Relaxed structures: Mn2CoNi

Films of Mn2CoNi with (100) faces were cut to different thicknesses. Each has the bulk's composition, and bare surfaces. The in-plane lattice was held at the bulk's, and all atoms relaxed.

Mn2CoNi (I-4m2), spin-polarized, relaxed in r2SCAN (doubtful):
{"group": "I-4m2", "cell": {"a": 3.5, "c": 8.107}, "sites": [["Co", "2b", 0, 0, 0.5], ["Mn", "2a", 0, 0, 0], ["Mn", "2d", 0, 0.5, 0.75], ["Ni", "2c", 0, 0.5, 0.25]]}

The (100) surface of Mn2CoNi (I-4m2), 3.5 Å film, spin-polarized, relaxed in PBEsol:
8
Lattice="3.4822 0 0 0 7.0677 0 0 0 14.7411" pbc="T T F"
Mn 1.741 3.179 6.113
Mn 0 5.652 6.142
Ni 0 1.575 6.911
Co 1.741 0.195 6.962
Co 0 3.729 7.779
Ni 1.741 5.109 7.83
Mn 1.741 2.118 8.599
Mn 0 6.713 8.628

The (100) surface of Mn2CoNi (I-4m2), 3.5 Å film, spin-polarized, relaxed in r2SCAN:
8
Lattice="3.4992 0 0 0 8.0933 0 0 0 14.7411" pbc="T T F"
Mn 0 6.408 6.087
Mn 1.75 3.628 6.228
Co 1.75 0.241 6.87
Ni 0 1.864 7.098
Ni 1.75 5.91 7.643
Co 0 4.288 7.871
Mn 0 7.674 8.513
Mn 1.75 2.361 8.654

The (100) surface of Mn2CoNi (I-4m2), 5.2 Å film, spin-polarized, relaxed in PBEsol (doubtful):
12
Lattice="3.4822 0 0 0 7.0677 0 0 0 16.4822" pbc="T T F"
Mn 1.741 3.414 6.511
Mn 0 5.477 6.45
Co 1.741 0.049 6.633
Ni 0 1.702 6.584
Mn 1.741 1.806 8.241
Co 0 3.542 8.241
Ni 1.741 5.273 8.241
Mn 0 6.967 8.241
Co 1.741 0.049 9.849
Ni 0 1.702 9.898
Mn 1.741 3.414 9.972
Mn 0 5.477 10.032

The (100) surface of Mn2CoNi (I-4m2), 5.2 Å film, spin-polarized, relaxed in r2SCAN (doubtful):
12
Lattice="3.4992 0 0 0 8.0933 0 0 0 16.4822" pbc="T T F"
Mn 1.75 3.87 6.348
Mn 0 6.185 6.431
Co 1.75 0.167 6.533
Ni 0 1.919 6.542
Mn 1.75 2.061 8.241
Co 0 4.088 8.241
Ni 1.75 6.009 8.241
Mn 0 8.072 8.241
Co 1.75 0.167 9.949
Ni 0 1.919 9.94
Mn 1.75 3.87 10.135
Mn 0 6.185 10.051

The (100) surface of Mn2CoNi (I-4m2), 7.0 Å film, spin-polarized, relaxed in PBEsol (doubtful):
16
Lattice="3.4822 0 0 0 7.0677 0 0 0 18.2233" pbc="T T F"
Mn 0 5.501 6.4
Mn 1.741 3.367 6.486
Ni 0 1.645 6.567
Co 1.741 0.053 6.655
Co 0 3.545 8.111
Ni 1.741 5.303 8.186
Mn 1.741 1.755 8.311
Mn 0 0.034 8.36
Mn 1.741 3.568 9.863
Mn 0 5.289 9.912
Ni 0 1.769 10.038
Co 1.741 0.012 10.113
Co 0 3.587 11.568
Ni 1.741 5.179 11.656
Mn 0 6.901 11.737
Mn 1.741 1.967 11.824

The (100) surface of Mn2CoNi (I-4m2), 7.0 Å film, spin-polarized, relaxed in r2SCAN (doubtful):
16
Lattice="3.4992 0 0 0 8.0933 0 0 0 18.2233" pbc="T T F"
Mn 1.75 3.862 6.342
Mn 0 6.227 6.346
Co 1.75 0.194 6.56
Ni 0 1.897 6.59
Co 0 4.059 8.141
Ni 1.75 6.04 8.063
Mn 1.75 2.02 8.314
Mn 0 8.074 8.292
Mn 1.75 4.027 9.931
Mn 0 6.066 9.91
Co 1.75 0.013 10.082
Ni 0 1.994 10.161
Ni 1.75 5.944 11.633
Co 0 4.241 11.664
Mn 1.75 2.18 11.878
Mn 0 7.909 11.882
